Crystal record: Dy3Cr2Si2As (Cmcm)

The starting structure is that of Lu3Fe2Si3 (Cmcm), with Lu replaced by Dy, Fe replaced by Cr, and the Si on one of its sites replaced by As.

Method
VASP relaxed the atoms and the lattice in PBE, with PBE PAW potentials (Si, Cr_pv, As, Dy_3), a 520 eV cutoff, Gaussian smearing of 0.1 eV and 7×7×2 k-points along the computed cell's own vectors. The spins are collinear and spin–orbit coupling is left out, so no moment has an orbital part. An atom's moment is the part within a sphere round it, so the atoms' moments needn't add up to the cell's. In a test, such moments on V to Ni lay typically 0.2 to 0.4 μB from measured ordered moments. In a test, a search of spin orders like the one below ended with antiparallel spins for three in four known antiferromagnets, and with parallel ones for seven in eight ferromagnets.

Computing times, on virtual CPUs of a shared Intel Xeon server
Method | k-points | Work | Runs | Total CPU time
PBE (VASP) | 7×7×2 | 1 cell of 16 atoms, relaxed | 5 | 6.1 h
A total includes any relaxation, mostly from another method's geometry, and further runs for band edges, spin states, other properties or references, whose cells and meshes can differ.

The 4f electrons of Dy are frozen in the core, as in Dy³⁺, so no computed moment includes theirs. By Hund's rules the free ion has 10 μB, from spin and orbit together, and a crystal's field can lower that. The PBE formation energy is against the pure elements, each relaxed by the same method, and has no fitted corrections. In a test on known compounds, such values lay typically 0.05 eV per atom from measured enthalpies, and over 0.18 in one case of ten. It doesn't show whether the crystal is stable against other compounds.

Structure
The crystal is orthorhombic, Cmcm (No. 63), with a = 4.142 Å, b = 10.887 Å, c = 13.795 Å. These and the sites are of the conventional cell, and the computed one has 16 atoms.

Element | Site | Position | Spin moment in PBE, without the 4f electrons of Dy (μB)
Si | 8f | 0, 0.3889, 0.0395 | −0.06
Cr | 8f | 0, 0.2155, 0.5767 | 2.22
As | 4c | 0, 0.6670, 1/4 | −0.03
Dy | 4c | 0, 0.3619, 1/4 | −0.19
Dy | 8f | 0, 0.0743, 0.1125 | −0.09

Results
Property | Method and value
Net spin moment of the 16-atom cell, without the 4f electrons of Dy | PBE gives 8.04 μB
Formation energy | PBE gives −0.656 eV/atom
Volume | PBE gives 19.44 Å³ per atom

In PBE the state given has parallel spins, and no gap or one of under 0.1 eV. Its spins started with sizes of 3 μB on Cr. The crystal was first relaxed from a start with parallel spins, and two other patterns of signs were then tried at that geometry. The first state is the one given. The nearest other had antiparallel spins that cancel, and lay within 1 meV per atom of Cr of it, above or below. So small a difference leaves the true order open. The relaxation kept the symmetry of the atoms and their starting spins. Any distortions of under 0.02 Å were then averaged out.